Relaxed structures: Mn2FeO6

Sheets with different numbers of (001) layers were taken from layered Mn2FeO6, stacked as in the bulk. Indices refer to the conventional cell of the ordered crystal (Cmce). Each sheet stands free in vacuum, and its atoms and in-plane lattice relaxed.

Mn2FeO6 (Cmce), spin-polarized, not the ground state, relaxed in PBE+D3(BJ) (VASP):
{"group": "Cmce", "cell": {"a": 8.575, "b": 4.937, "c": 9.25}, "sites": [["Fe", "4a", 0, 0, 0], ["Mn", "8d", 0.1667, 0, 0.5], ["O", "8f", 0, 0.1683, 0.6039], ["O", "16g", 0.1659, 0.1657, 0.896]]}

A sheet of Mn2FeO6 (Cmce), 1 layer, spin-polarized, not the ground state, relaxed in PBE+D3(BJ) (VASP):
9
Lattice="4.9422 0 0 -2.4711 4.2801 0 0 0 14.924" pbc="T T F"
O 1.639 0 6.497
O -0.82 1.42 6.497
O 1.651 2.86 6.497
Fe 0 0 7.462
Mn 2.471 1.427 7.462
Mn 0 2.853 7.462
O 3.303 0 8.427
O 0.82 1.42 8.427
O -1.651 2.86 8.427

A sheet of Mn2FeO6 (Cmce), 2 layers, spin-polarized, not the ground state, relaxed in PBE+D3(BJ) (VASP):
18
Lattice="4.94 0 0 -2.47 4.2825 0 0 0 19.5443" pbc="T T F"
O 1.639 0 6.462
O -0.819 1.421 6.462
O 1.651 2.862 6.462
Fe 0 0 7.429
Mn 2.47 1.427 7.427
Mn 0 2.855 7.427
O 3.301 0 8.39
O 0.819 1.421 8.39
O 3.289 2.862 8.39
O 0.831 0 11.154
O 3.289 1.421 11.154
O 0.819 2.862 11.154
Fe 2.47 0 12.115
Mn 0 1.427 12.117
Mn 2.47 2.855 12.117
O 4.109 0 13.082
O 1.651 1.421 13.082
O -0.819 2.862 13.082
